Relaxed structures: VCo4Al5

Films of VCo4Al5 with (110) faces were cut to different thicknesses. Each has the bulk's composition, and bare surfaces. Indices refer to the conventional cell of the ordered crystal (P4/mmm). The in-plane lattice was held at the bulk's, and all atoms relaxed.

VCo4Al5 (P4/mmm), relaxed in r2SCAN+rVV10:
{"group": "P4/mmm", "cell": {"a": 2.797, "c": 15.032}, "sites": [["Al", "1d", 0.5, 0.5, 0.5], ["Al", "2h", 0.5, 0.5, 0.1219], ["Al", "2h", 0.5, 0.5, 0.3109], ["Co", "2g", 0, 0, 0.2167], ["Co", "2g", 0, 0, 0.4058], ["V", "1a", 0, 0, 0]]}

The (110) surface of VCo4Al5 (P4/mmm), 4.0 Å film, relaxed in r2SCAN:
20
Lattice="15.0665 0 0 0 3.9623 0 0 0 14.9799" pbc="T T F"
Al 7.533 0 6.449
Al 1.937 0 6.481
Al 4.726 0 6.454
Al 10.341 0 6.454
Al 13.129 0 6.481
Co 3.31 1.981 6.512
Co 6.131 1.981 6.535
Co 8.936 1.981 6.535
Co 11.756 1.981 6.512
V 0 1.981 6.726
V 0 0 8.254
Co 6.131 0 8.445
Co 8.936 0 8.445
Co 3.31 0 8.468
Co 11.756 0 8.468
Al 1.937 1.981 8.499
Al 4.726 1.981 8.526
Al 7.533 1.981 8.531
Al 10.341 1.981 8.526
Al 13.129 1.981 8.499

The (110) surface of VCo4Al5 (P4/mmm), 4.0 Å film, relaxed in PBEsol:
20
Lattice="15.0288 0 0 0 3.9606 0 0 0 14.9799" pbc="T T F"
Al 4.721 0 6.4
Al 7.514 0 6.381
Al 10.307 0 6.4
Al 1.93 0 6.468
Al 13.099 0 6.468
Co 3.317 1.98 6.537
Co 11.712 1.98 6.537
Co 6.122 1.98 6.576
Co 8.907 1.98 6.576
V 0 1.98 6.73
V 0 0 8.25
Co 3.317 0 8.443
Co 6.122 0 8.404
Co 8.907 0 8.404
Co 11.712 0 8.443
Al 1.93 1.98 8.512
Al 13.099 1.98 8.512
Al 4.721 1.98 8.58
Al 7.514 1.98 8.599
Al 10.307 1.98 8.58

The (110) surface of VCo4Al5 (P4/mmm), 4.0 Å film, relaxed in r2SCAN+rVV10:
20
Lattice="15.0313 0 0 0 3.9552 0 0 0 14.9799" pbc="T T F"
Al 4.714 0 6.449
Al 7.516 0 6.443
Al 10.317 0 6.449
Al 1.93 0 6.475
Al 13.102 0 6.475
Co 3.302 1.978 6.516
Co 6.117 1.978 6.539
Co 8.915 1.978 6.539
Co 11.73 1.978 6.516
V 0 1.978 6.725
V 0 0 8.255
Co 6.117 0 8.441
Co 8.915 0 8.441
Co 3.302 0 8.464
Co 11.73 0 8.464
Al 1.93 1.978 8.505
Al 4.714 1.978 8.531
Al 7.516 1.978 8.537
Al 10.317 1.978 8.531
Al 13.102 1.978 8.505

The (110) surface of VCo4Al5 (P4/mmm), 5.9 Å film, spin-polarized, relaxed in r2SCAN (doubtful):
30
Lattice="15.0665 0 0 0 3.9623 0 0 0 16.9599" pbc="T T F"
Al 4.715 0 6.431
Al 7.533 0 6.442
Al 10.351 0 6.431
Al 1.909 0 6.459
Al 13.158 0 6.459
Co 3.276 1.981 6.48
Co 6.113 1.981 6.5
Co 8.954 1.981 6.5
Co 11.791 1.981 6.48
V 0 1.981 6.684
V 0 0 8.48
Co 3.318 0 8.48
Co 6.125 0 8.48
Co 8.942 0 8.48
Co 11.749 0 8.48
Al 1.967 1.981 8.48
Al 4.72 1.981 8.48
Al 7.533 1.981 8.48
Al 10.346 1.981 8.48
Al 13.1 1.981 8.48
V 0 1.981 10.276
Al 1.909 0 10.501
Al 4.715 0 10.529
Al 7.533 0 10.517
Al 10.351 0 10.529
Al 13.158 0 10.501
Co 3.276 1.981 10.48
Co 6.113 1.981 10.46
Co 8.954 1.981 10.46
Co 11.791 1.981 10.48

The (110) surface of VCo4Al5 (P4/mmm), 5.9 Å film, spin-polarized, relaxed in PBEsol (doubtful):
30
Lattice="15.0288 0 0 0 3.9606 0 0 0 16.9599" pbc="T T F"
Al 4.727 0 6.37
Al 7.514 0 6.378
Al 10.302 0 6.37
Al 1.911 0 6.473
Al 13.117 0 6.473
Co 3.3 1.98 6.549
Co 11.729 1.98 6.549
Co 6.117 1.98 6.55
Co 8.912 1.98 6.55
V 0 1.98 6.797
V 0 0 8.48
Co 3.349 0 8.48
Co 6.12 0 8.48
Co 8.909 0 8.48
Co 11.68 0 8.48
Al 1.964 1.98 8.48
Al 4.73 1.98 8.48
Al 7.514 1.98 8.48
Al 10.299 1.98 8.48
Al 13.065 1.98 8.48
V 0 1.98 10.163
Co 3.3 1.98 10.411
Co 6.117 1.98 10.41
Co 8.912 1.98 10.41
Co 11.729 1.98 10.411
Al 1.911 0 10.487
Al 13.117 0 10.487
Al 4.727 0 10.59
Al 7.514 0 10.582
Al 10.302 0 10.59

The (110) surface of VCo4Al5 (P4/mmm), 5.9 Å film, spin-polarized, relaxed in r2SCAN+rVV10 (doubtful):
30
Lattice="15.0313 0 0 0 3.9552 0 0 0 16.9599" pbc="T T F"
Al 4.704 0 6.429
Al 7.516 0 6.44
Al 10.327 0 6.429
Al 1.902 0 6.457
Al 13.13 0 6.457
Co 3.268 1.978 6.483
Co 6.098 1.978 6.505
Co 8.933 1.978 6.505
Co 11.763 1.978 6.483
V 0 1.978 6.688
V 0 0 8.48
Co 3.308 0 8.48
Co 6.11 0 8.48
Co 8.921 0 8.48
Co 11.723 0 8.48
Al 1.96 1.978 8.48
Al 4.708 1.978 8.48
Al 7.516 1.978 8.48
Al 10.323 1.978 8.48
Al 13.071 1.978 8.48
V 0 1.978 10.272
Al 1.902 0 10.503
Al 4.704 0 10.531
Al 7.516 0 10.52
Al 10.327 0 10.531
Al 13.13 0 10.503
Co 3.268 1.978 10.477
Co 6.098 1.978 10.455
Co 8.933 1.978 10.455
Co 11.763 1.978 10.477

The (110) surface of VCo4Al5 (P4/mmm), 7.9 Å film, relaxed in r2SCAN:
40
Lattice="15.0665 0 0 0 3.9623 0 0 0 18.9398" pbc="T T F"
Al 4.728 0 6.365
Al 7.533 0 6.359
Al 10.339 0 6.365
Al 1.914 0 6.461
Al 13.152 0 6.461
Co 3.29 1.981 6.554
Co 6.133 1.981 6.552
Co 8.934 1.981 6.552
Co 11.776 1.981 6.554
V 0 1.981 6.786
V 0 0 8.414
Co 3.32 0 8.492
Co 6.128 0 8.479
Co 8.938 0 8.479
Co 11.746 0 8.492
Al 1.921 1.981 8.496
Al 4.729 1.981 8.463
Al 7.533 1.981 8.471
Al 10.337 1.981 8.463
Al 13.146 1.981 8.496
Al 1.921 0 10.444
Al 13.146 0 10.444
Co 3.32 1.981 10.448
Co 11.746 1.981 10.448
Al 4.729 0 10.477
Al 7.533 0 10.469
Al 10.337 0 10.477
V 0 1.981 10.526
Co 6.128 1.981 10.461
Co 8.938 1.981 10.461
V 0 0 12.153
Co 3.29 0 12.386
Co 6.133 0 12.388
Co 8.934 0 12.388
Co 11.776 0 12.386
Al 1.914 1.981 12.479
Al 13.152 1.981 12.479
Al 4.728 1.981 12.575
Al 7.533 1.981 12.581
Al 10.339 1.981 12.575

The (110) surface of VCo4Al5 (P4/mmm), 7.9 Å film, relaxed in PBEsol:
40
Lattice="15.0288 0 0 0 3.9606 0 0 0 18.9398" pbc="T T F"
Al 4.71 0 6.346
Al 7.514 0 6.341
Al 10.319 0 6.346
Al 1.895 0 6.457
Al 13.134 0 6.457
Co 3.275 1.98 6.562
Co 6.114 1.98 6.554
Co 8.915 1.98 6.554
Co 11.754 1.98 6.562
V 0 1.98 6.798
V 0 0 8.414
Co 3.307 0 8.487
Co 6.111 0 8.47
Co 8.917 0 8.47
Co 11.722 0 8.487
Al 1.911 1.98 8.503
Al 4.716 1.98 8.471
Al 7.514 1.98 8.477
Al 10.313 1.98 8.471
Al 13.118 1.98 8.503
Al 1.911 0 10.437
Al 13.118 0 10.437
Al 4.716 0 10.469
Al 7.514 0 10.463
Al 10.313 0 10.469
V 0 1.98 10.526
Co 3.307 1.98 10.453
Co 6.111 1.98 10.47
Co 8.917 1.98 10.47
Co 11.722 1.98 10.453
V 0 0 12.142
Co 3.275 0 12.378
Co 6.114 0 12.386
Co 8.915 0 12.386
Co 11.754 0 12.378
Al 1.895 1.98 12.483
Al 13.134 1.98 12.483
Al 4.71 1.98 12.594
Al 7.514 1.98 12.599
Al 10.319 1.98 12.594

The (110) surface of VCo4Al5 (P4/mmm), 7.9 Å film, relaxed in r2SCAN+rVV10:
40
Lattice="15.0313 0 0 0 3.9552 0 0 0 18.9398" pbc="T T F"
Al 4.716 0 6.363
Al 7.516 0 6.357
Al 10.315 0 6.363
Al 1.907 0 6.459
Al 13.124 0 6.459
Co 3.282 1.978 6.559
Co 6.118 1.978 6.558
Co 8.913 1.978 6.558
Co 11.749 1.978 6.559
V 0 1.978 6.787
V 0 0 8.417
Co 3.311 0 8.492
Co 6.114 0 8.479
Co 8.918 0 8.479
Co 11.72 0 8.492
Al 1.914 1.978 8.498
Al 4.717 1.978 8.466
Al 7.516 1.978 8.474
Al 10.314 1.978 8.466
Al 13.117 1.978 8.498
Al 1.914 0 10.442
Al 13.117 0 10.442
Co 3.311 1.978 10.447
Co 11.72 1.978 10.447
Al 4.717 0 10.474
Al 7.516 0 10.466
Al 10.314 0 10.474
V 0 1.978 10.523
Co 6.114 1.978 10.461
Co 8.918 1.978 10.461
V 0 0 12.153
Co 3.282 0 12.381
Co 6.118 0 12.382
Co 8.913 0 12.382
Co 11.749 0 12.381
Al 1.907 1.978 12.481
Al 13.124 1.978 12.481
Al 4.716 1.978 12.577
Al 7.516 1.978 12.583
Al 10.315 1.978 12.577
